Relaxed structures: Sn3Ge2Si3

In Sn3Ge2Si3, every Ge atom was replaced by C or Pb. Each began in the structure of Sn3Ge2Si3, and the atoms and the lattice relaxed within its symmetry.

Sn3C2Si3 (P3m1), unstable to distortion according to a learned potential, relaxed in r2SCAN (VASP):
{"group": "P3m1", "cell": {"a": 3.115, "c": 17.58}, "sites": [["C", "1a", 0, 0, 0.2916], ["C", "1c", "2/3", "1/3", 0.716], ["Si", "1a", 0, 0, 0.3993], ["Si", "1a", 0, 0, 0.7465], ["Si", "1c", "2/3", "1/3", 0.2569], ["Sn", "1a", 0, 0, 0.9016], ["Sn", "1c", "2/3", "1/3", 0.1024], ["Sn", "1c", "2/3", "1/3", 0.5855]]}

Sn3C2Si3 (P3m1), unstable to distortion according to a learned potential, relaxed in PBEsol (GPAW):
{"group": "P3m1", "cell": {"a": 3.108, "c": 16.923}, "sites": [["C", "1a", 0, 0, 0.2941], ["C", "1c", "2/3", "1/3", 0.7138], ["Si", "1a", 0, 0, 0.4064], ["Si", "1a", 0, 0, 0.7455], ["Si", "1c", "2/3", "1/3", 0.2579], ["Sn", "1a", 0, 0, 0.9069], ["Sn", "1c", "2/3", "1/3", 0.0972], ["Sn", "1c", "2/3", "1/3", 0.5782]]}

Sn3Pb2Si3 (P3m1), relaxed in PBEsol (GPAW):
{"group": "P3m1", "cell": {"a": 4.371, "c": 14.483}, "sites": [["Pb", "1a", 0, 0, 0.2808], ["Pb", "1c", "2/3", "1/3", 0.723], ["Si", "1a", 0, 0, 0.4667], ["Si", "1a", 0, 0, 0.7845], ["Si", "1c", "2/3", "1/3", 0.2192], ["Sn", "1a", 0, 0, 0.9633], ["Sn", "1c", "2/3", "1/3", 0.0406], ["Sn", "1c", "2/3", "1/3", 0.5219]]}

Sn3Pb2Si3 (P3m1), held on the lattice of Sn3Ge2Si3, relaxed in r2SCAN (VASP):
{"group": "P3m1", "cell": {"a": 4.146, "c": 13.941}, "sites": [["Pb", "1a", 0, 0, 0.2829], ["Pb", "1c", "2/3", "1/3", 0.7207], ["Si", "1a", 0, 0, 0.467], ["Si", "1a", 0, 0, 0.7831], ["Si", "1c", "2/3", "1/3", 0.2203], ["Sn", "1a", 0, 0, 0.9608], ["Sn", "1c", "2/3", "1/3", 0.0429], ["Sn", "1c", "2/3", "1/3", 0.5222]]}

Sn3Pb2Si3 (P3m1), held on the lattice of Sn3Ge2Si3, relaxed in PBEsol (GPAW):
{"group": "P3m1", "cell": {"a": 4.134, "c": 13.898}, "sites": [["Pb", "1a", 0, 0, 0.2834], ["Pb", "1c", "2/3", "1/3", 0.7202], ["Si", "1a", 0, 0, 0.4674], ["Si", "1a", 0, 0, 0.7826], ["Si", "1c", "2/3", "1/3", 0.2208], ["Sn", "1a", 0, 0, 0.9603], ["Sn", "1c", "2/3", "1/3", 0.0432], ["Sn", "1c", "2/3", "1/3", 0.5221]]}
